Relaxed structures: ZrN

The amount of C in strained ZrN was varied, by putting it in place of one N atom in cells of 32, 16 and 8 atoms. In each cell the atoms and the lattice normal to the strained plane relaxed.

ZrN (Cmcm), under -1.5% of biaxial strain in the (11-20) plane, relaxed in PBEsol (VASP):
{"group": "Cmcm", "cell": {"a": 3.193, "b": 5.4, "c": 5.36}, "sites": [["N", "4a", 0, 0, 0], ["Zr", "4c", 0, 0.3332, 0.75]]}

ZrN (Cmcm), under -1.5% of biaxial strain in the (11-20) plane, relaxed in r2SCAN (VASP):
{"group": "Cmcm", "cell": {"a": 3.229, "b": 5.4, "c": 5.36}, "sites": [["N", "4a", 0, 0, 0], ["Zr", "4c", 0, 0.3327, 0.75]]}

C substituting for N in ZrN (Cmcm), under -1.5% of biaxial strain in the (11-20) plane, 6.25% C, relaxed in PBEsol (VASP):
{"group": "C2/m", "cell": {"a": 10.72, "b": 12.809, "c": 7.608, "beta": 134.79}, "sites": [["C", "2a", 0, 0, 0], ["N", "2b", 0, 0.5, 0], ["N", "4e", 0.25, 0.25, 0], ["N", "4g", 0, 0.2509, 0], ["N", "4h", 0, 0.1268, 0.5], ["N", "4h", 0, 0.3753, 0.5], ["N", "4i", 0.2489, 0.5, 0.0005], ["N", "8j", 0.2491, 0.3747, 0.498], ["Zr", "4i", 0.0409, 0.5, 0.3326], ["Zr", "4i", 0.0436, 0, 0.3354], ["Zr", "8j", 0.0418, 0.2504, 0.3328], ["Zr", "8j", 0.2075, 0.1253, 0.1674], ["Zr", "8j", 0.2086, 0.3751, 0.1663]]}

C substituting for N in ZrN (Cmcm), under -1.5% of biaxial strain in the (11-20) plane, 12.5% C, relaxed in PBEsol (VASP):
{"group": "C2/m", "cell": {"a": 10.72, "b": 6.423, "c": 7.608, "beta": 134.79}, "sites": [["C", "2a", 0, 0, 0], ["N", "2b", 0, 0.5, 0], ["N", "4f", 0.25, 0.25, 0.5], ["N", "4h", 0, 0.2465, 0.5], ["N", "4i", 0.2496, 0.5, 0.0016], ["Zr", "4i", 0.2086, 0, 0.6669], ["Zr", "4i", 0.2089, 0.5, 0.6657], ["Zr", "8j", 0.0409, 0.2507, 0.8331]]}

C substituting for N in ZrN (Cmcm), under -1.5% of biaxial strain in the (11-20) plane, 25% C, relaxed in PBEsol (VASP):
8
Lattice="0 0 3.2315 0 -5.3996 0 5.3599 2.6998 1.6158" pbc="T T T"
C 0 0 0
N 0 -2.7 1.616
N 2.668 -2.726 1.616
Zr 1.328 -0.905 1.616
Zr 4.022 0.892 1.616
Zr 1.338 -3.592 3.232
Zr 4.032 -1.794 3.232
N 2.692 0.026 3.232

C substituting for N in ZrN (Cmcm), under -1.5% of biaxial strain in the (11-20) plane, 25% C, relaxed in r2SCAN (VASP):
8
Lattice="0 0 3.2684 0 -5.3996 0 5.3599 2.6998 1.6342" pbc="T T T"
C 0 0 0
N 0 -2.7 1.634
N 2.664 -2.728 1.634
Zr 1.322 -0.906 1.634
Zr 4.026 0.895 1.634
Zr 1.334 -3.595 3.268
Zr 4.037 -1.793 3.268
N 2.696 0.028 3.268
